Relaxed structures: Ta3B4

In Ta3B4, one B atom in 20 (3-fold site) was replaced by S or Br. All runs used one cell of 35 atoms, in which the atoms and the lattice relaxed.

S substituting for B (3-fold site) in Ta3B4 (Immm), 1 in 20, relaxed in r2SCAN:
35
Lattice="6.3374 3.3042 0 3.1696 -6.6101 0 -4.7535 1.6529 -7.0272" pbc="T T T"
Ta 1.536 -1.689 -7.01
Ta -1.536 -1.616 -7.01
Ta -4.714 1.61 -7.007
Ta 1.544 1.695 -7.007
B -0.01 -3.314 -6.128
B -3.158 -0.005 -6.131
B 0.01 0.009 -6.128
B -0.011 3.31 -6.131
B 3.169 0 -5.96
B 1.578 -3.31 -5.148
B -1.577 0.005 -5.148
B 1.569 0.002 -5.107
B 4.769 -0.003 -5.107
B 1.584 3.305 -5.146
Ta 0.003 -4.959 -4.443
Ta 0 -1.652 -4.417
Ta 3.167 -1.67 -4.418
Ta -0.003 1.655 -4.443
Ta 3.171 1.669 -4.418
Ta 1.577 -3.307 -2.596
Ta 4.754 -3.305 -2.615
Ta 1.602 -0.017 -2.603
Ta 4.735 0.017 -2.603
Ta 4.761 3.306 -2.596
B 3.339 -4.971 -2.051
B 6.169 -1.639 -2.051
B 0 -1.652 -1.87
B 3.164 -1.652 -1.872
B 3.174 1.652 -1.872
B 4.766 -4.966 -0.907
B 1.587 -1.651 -0.896
S 7.922 -1.653 -0.861
B 4.741 -1.645 -0.907
B 4.751 1.65 -0.896
Ta 3.169 0 -0.013

S substituting for B (3-fold site) in Ta3B4 (Immm), 1 in 20, relaxed in PBEsol:
35
Lattice="6.3132 3.2866 0 3.1572 -6.5743 0 -4.7352 1.6438 -7.0117" pbc="T T T"
Ta 1.536 -1.67 -6.996
Ta -1.536 -1.617 -6.996
Ta -4.701 1.613 -6.993
Ta 1.544 1.674 -6.993
B -0.007 -3.294 -6.112
B -3.148 -0.004 -6.116
B 0.007 0.007 -6.112
B -0.009 3.291 -6.116
B 3.157 0 -5.949
B 1.573 -3.291 -5.137
B -1.572 0.004 -5.137
B 1.563 0.002 -5.095
B 4.751 -0.002 -5.095
B 1.578 3.287 -5.137
Ta 0.002 -4.933 -4.431
Ta 3.155 -1.66 -4.405
Ta 0 -1.644 -4.406
Ta -0.002 1.645 -4.431
Ta 3.159 1.659 -4.405
Ta 1.571 -3.288 -2.594
Ta 4.735 -3.287 -2.61
Ta 1.596 -0.017 -2.598
Ta 4.718 0.016 -2.598
Ta 4.742 3.288 -2.594
B 3.316 -4.944 -2.039
B 6.154 -1.631 -2.039
B 0 -1.644 -1.865
B 3.152 -1.644 -1.867
B 3.162 1.644 -1.867
B 4.75 -4.937 -0.906
B 1.58 -1.641 -0.896
B 4.721 -1.637 -0.906
S 7.892 -1.644 -0.87
B 4.734 1.64 -0.896
Ta 3.157 0 -0.011

Br substituting for B (3-fold site) in Ta3B4 (Immm), 1 in 20, relaxed in r2SCAN:
35
Lattice="6.3272 3.351 0 3.1508 -6.6778 0 -4.739 1.6634 -7.1516" pbc="T T T"
Ta 1.485 -1.808 -7.094
Ta -1.49 -1.533 -7.094
Ta 1.536 1.823 -7.073
Ta 1.635 4.864 -7.073
B -0.061 -3.362 -6.259
B 0.056 0.021 -6.259
B -3.125 -0.014 -6.222
B -0.031 3.35 -6.222
B 3.161 0.005 -5.843
B 1.558 -3.353 -5.255
B -1.564 0.012 -5.255
B 1.57 0 -5.17
B 4.752 0.01 -5.17
B 1.586 3.344 -5.23
Ta -0.006 -5.011 -4.573
Ta 0.001 1.669 -4.573
Ta -0.003 -1.671 -4.502
Ta 3.143 -1.705 -4.459
Ta 3.179 1.715 -4.459
Ta 1.563 -3.304 -2.696
Ta 4.759 3.314 -2.696
Ta 4.736 -3.334 -2.645
Ta 1.592 -0.026 -2.628
Ta 4.73 0.036 -2.628
B 3.344 -5.014 -2.318
B 6.129 -1.654 -2.318
B -0.003 -1.671 -1.876
B 3.172 -1.663 -1.878
B 3.15 1.672 -1.878
B 4.677 -5.021 -0.94
B 1.596 -1.685 -0.905
B 4.795 -1.647 -0.94
B 4.727 1.695 -0.905
Br 7.9 -1.659 -0.81
Ta 3.161 0.005 -0.035

Br substituting for B (3-fold site) in Ta3B4 (Immm), 1 in 20, relaxed in PBEsol:
35
Lattice="6.3042 3.3268 0 3.1415 -6.6336 0 -4.7229 1.6534 -7.1298" pbc="T T T"
Ta 1.488 -1.777 -7.073
Ta -1.492 -1.542 -7.073
Ta 1.532 1.787 -7.055
Ta 1.627 4.854 -7.055
B -0.049 -3.337 -6.234
B -3.12 -0.012 -6.203
B 0.045 0.018 -6.234
B -0.026 3.327 -6.203
B 3.15 0.004 -5.846
B 1.557 -3.328 -5.238
B -1.561 0.009 -5.238
B 1.562 0 -5.154
B 4.738 0.008 -5.154
B 1.579 3.321 -5.217
Ta -0.005 -4.976 -4.553
Ta 0 1.657 -4.553
Ta -0.002 -1.659 -4.486
Ta 3.136 -1.69 -4.445
Ta 3.164 1.698 -4.445
Ta 1.561 -3.283 -2.687
Ta 4.739 3.291 -2.687
Ta 4.721 -3.313 -2.642
Ta 1.588 -0.027 -2.623
Ta 4.712 0.035 -2.623
B 3.327 -4.983 -2.295
B 6.114 -1.642 -2.295
B -0.002 -1.659 -1.869
B 3.162 -1.653 -1.873
B 3.138 1.661 -1.873
B 4.665 -4.986 -0.937
B 1.588 -1.673 -0.902
B 4.776 -1.639 -0.937
B 4.712 1.681 -0.902
Br 7.873 -1.649 -0.83
Ta 3.15 0.004 -0.032
